Relaxed structures: SrPtNi

In SrPtNi, a fraction x of the Sr atoms was replaced by Ba. Every composition used one cell of 12 atoms with 4 of these sites, and the atoms and the lattice relaxed.

SrPtNi (Imma), relaxed in vdW-DF2 (VASP):
{"group": "Imma", "cell": {"a": 5.474, "b": 5.793, "c": 7.767}, "sites": [["Ni", "4d", 0.25, 0.25, 0.75], ["Pt", "4b", 0, 0, 0.5], ["Sr", "4e", 0, 0.25, 0.1215]]}

SrPtNi (Imma), relaxed in r2SCAN+rVV10 (our DFT code):
{"group": "Imma", "cell": {"a": 5.259, "b": 5.513, "c": 7.443}, "sites": [["Ni", "4d", 0.25, 0.25, 0.75], ["Pt", "4b", 0, 0, 0.5], ["Sr", "4e", 0, 0.25, 0.1226]]}

SrPtNi (Imma), relaxed in HISS+SOC (our DFT code):
{"group": "Imma", "cell": {"a": 5.344, "b": 5.458, "c": 7.461}, "sites": [["Ni", "4d", 0.25, 0.25, 0.75], ["Pt", "4b", 0, 0, 0.5], ["Sr", "4e", 0, 0.25, 0.1231]]}

BaSr3Pt4Ni4 (Pmm2), relaxed in PBEsol (our DFT code):
{"group": "Pmm2", "cell": {"a": 5.298, "b": 5.486, "c": 7.451}, "sites": [["Ba", "1b", 0, 0.5, 0.8725], ["Ni", "2e", 0.2543, 0, 0.0038], ["Ni", "2f", 0.2549, 0.5, 0.4962], ["Pt", "2g", 0, 0.2482, 0.2541], ["Pt", "2h", 0.5, 0.2472, 0.7465], ["Sr", "1a", 0, 0, 0.6268], ["Sr", "1c", 0.5, 0, 0.3726], ["Sr", "1d", 0.5, 0.5, 0.1268]]}

BaSr3Pt4Ni4 (Pmm2), relaxed in vdW-DF2 (VASP):
{"group": "Pmm2", "cell": {"a": 5.539, "b": 5.822, "c": 7.829}, "sites": [["Ba", "1b", 0, 0.5, 0.8722], ["Ni", "2e", 0.2576, 0, 0.0055], ["Ni", "2f", 0.2586, 0.5, 0.4938], ["Pt", "2g", 0, 0.2472, 0.2561], ["Pt", "2h", 0.5, 0.2455, 0.7447], ["Sr", "1a", 0, 0, 0.6266], ["Sr", "1c", 0.5, 0, 0.3712], ["Sr", "1d", 0.5, 0.5, 0.1296]]}

BaSrPt2Ni2 (Imm2), relaxed in r2SCAN (our DFT code):
{"group": "Imm2", "cell": {"a": 5.391, "b": 5.579, "c": 7.549}, "sites": [["Ba", "2b", 0, 0.5, 0.1211], ["Ni", "4c", 0.2494, 0, 0.2499], ["Pt", "4d", 0, 0.2515, 0.5011], ["Sr", "2a", 0, 0, 0.877]]}

BaSrPt2Ni2 (Imm2), relaxed in PBEsol (our DFT code):
{"group": "Imm2", "cell": {"a": 5.342, "b": 5.504, "c": 7.473}, "sites": [["Ba", "2b", 0, 0.5, 0.1216], ["Ni", "4c", 0.2499, 0, 0.2501], ["Pt", "4d", 0, 0.2511, 0.5007], ["Sr", "2a", 0, 0, 0.8767]]}

BaSrPt2Ni2 (Imm2), relaxed in vdW-DF2 (VASP):
{"group": "Imm2", "cell": {"a": 5.598, "b": 5.861, "c": 7.88}, "sites": [["Ba", "2b", 0, 0.5, 0.1211], ["Ni", "4c", 0.2484, 0, 0.249], ["Pt", "4d", 0, 0.252, 0.5015], ["Sr", "2a", 0, 0, 0.8779]]}

BaSrPt2Ni2 (Imm2), relaxed in r2SCAN+rVV10 (our DFT code):
{"group": "Imm2", "cell": {"a": 5.36, "b": 5.55, "c": 7.504}, "sites": [["Ba", "2b", 0, 0.5, 0.1209], ["Ni", "4c", 0.2496, 0, 0.25], ["Pt", "4d", 0, 0.2514, 0.501], ["Sr", "2a", 0, 0, 0.8771]]}

BaSrPt2Ni2 (Imm2), relaxed in HSE06 (our DFT code):
{"group": "Imm2", "cell": {"a": 5.427, "b": 5.538, "c": 7.551}, "sites": [["Ba", "2b", 0, 0.5, 0.122], ["Ni", "4c", 0.2495, 0.5, 0.7499], ["Pt", "4d", 0, 0.2509, 0.5009], ["Sr", "2a", 0, 0, 0.8764]]}

BaSrPt2Ni2 (Imm2), relaxed in HISS+SOC (our DFT code):
{"group": "Imm2", "cell": {"a": 5.442, "b": 5.492, "c": 7.534}, "sites": [["Ba", "2b", 0, 0.5, 0.1223], ["Ni", "4c", 0.2493, 0.5, 0.75], ["Pt", "4d", 0, 0.2508, 0.5009], ["Sr", "2a", 0, 0, 0.8758]]}

Ba3SrPt4Ni4 (Pmm2), relaxed in PBEsol (our DFT code):
{"group": "Pmm2", "cell": {"a": 5.391, "b": 5.516, "c": 7.507}, "sites": [["Ba", "1a", 0, 0, 0.6276], ["Ba", "1c", 0.5, 0, 0.3732], ["Ba", "1d", 0.5, 0.5, 0.1282], ["Ni", "2e", 0.2451, 0, 0.9962], ["Ni", "2f", 0.2452, 0.5, 0.5037], ["Pt", "2g", 0, 0.2516, 0.2455], ["Pt", "2h", 0.5, 0.2528, 0.7536], ["Sr", "1b", 0, 0.5, 0.873]]}

Ba3SrPt4Ni4 (Pmm2), relaxed in vdW-DF2 (VASP):
{"group": "Pmm2", "cell": {"a": 5.669, "b": 5.882, "c": 7.939}, "sites": [["Ba", "1a", 0, 0, 0.6286], ["Ba", "1c", 0.5, 0, 0.373], ["Ba", "1d", 0.5, 0.5, 0.1281], ["Ni", "2e", 0.2416, 0, 0.9943], ["Ni", "2f", 0.2397, 0.5, 0.5071], ["Pt", "2g", 0, 0.2523, 0.2425], ["Pt", "2h", 0.5, 0.2546, 0.7552], ["Sr", "1b", 0, 0.5, 0.872]]}

BaPtNi (Imma), relaxed in r2SCAN (our DFT code):
{"group": "Imma", "cell": {"a": 5.496, "b": 5.614, "c": 7.628}, "sites": [["Ba", "4e", 0, 0.25, 0.122], ["Ni", "4d", 0.25, 0.25, 0.75], ["Pt", "4b", 0, 0, 0.5]]}

BaPtNi (Imma), relaxed in PBEsol (our DFT code):
{"group": "Imma", "cell": {"a": 5.432, "b": 5.531, "c": 7.534}, "sites": [["Ba", "4e", 0, 0.25, 0.1223], ["Ni", "4d", 0.25, 0.25, 0.75], ["Pt", "4b", 0, 0, 0.5]]}

BaPtNi (Imma), relaxed in vdW-DF2 (VASP):
{"group": "Imma", "cell": {"a": 5.717, "b": 5.913, "c": 8.0}, "sites": [["Ba", "4e", 0, 0.25, 0.122], ["Ni", "4d", 0.25, 0.25, 0.75], ["Pt", "4b", 0, 0, 0.5]]}

BaPtNi (Imma), relaxed in r2SCAN+rVV10 (our DFT code):
{"group": "Imma", "cell": {"a": 5.463, "b": 5.583, "c": 7.577}, "sites": [["Ba", "4e", 0, 0.25, 0.1218], ["Ni", "4d", 0.25, 0.25, 0.75], ["Pt", "4b", 0, 0, 0.5]]}

BaPtNi (Imma), relaxed in HSE06 (our DFT code):
{"group": "Imma", "cell": {"a": 5.516, "b": 5.566, "c": 7.628}, "sites": [["Ba", "4e", 0, 0.25, 0.1233], ["Ni", "4d", 0.25, 0.25, 0.75], ["Pt", "4b", 0, 0, 0.5]]}

BaPtNi (Imma), relaxed in HISS+SOC (our DFT code):
{"group": "Imma", "cell": {"a": 5.523, "b": 5.535, "c": 7.619}, "sites": [["Ba", "4e", 0, 0.25, 0.3739], ["Ni", "4a", 0, 0, 0], ["Pt", "4d", 0.25, 0.25, 0.75]]}
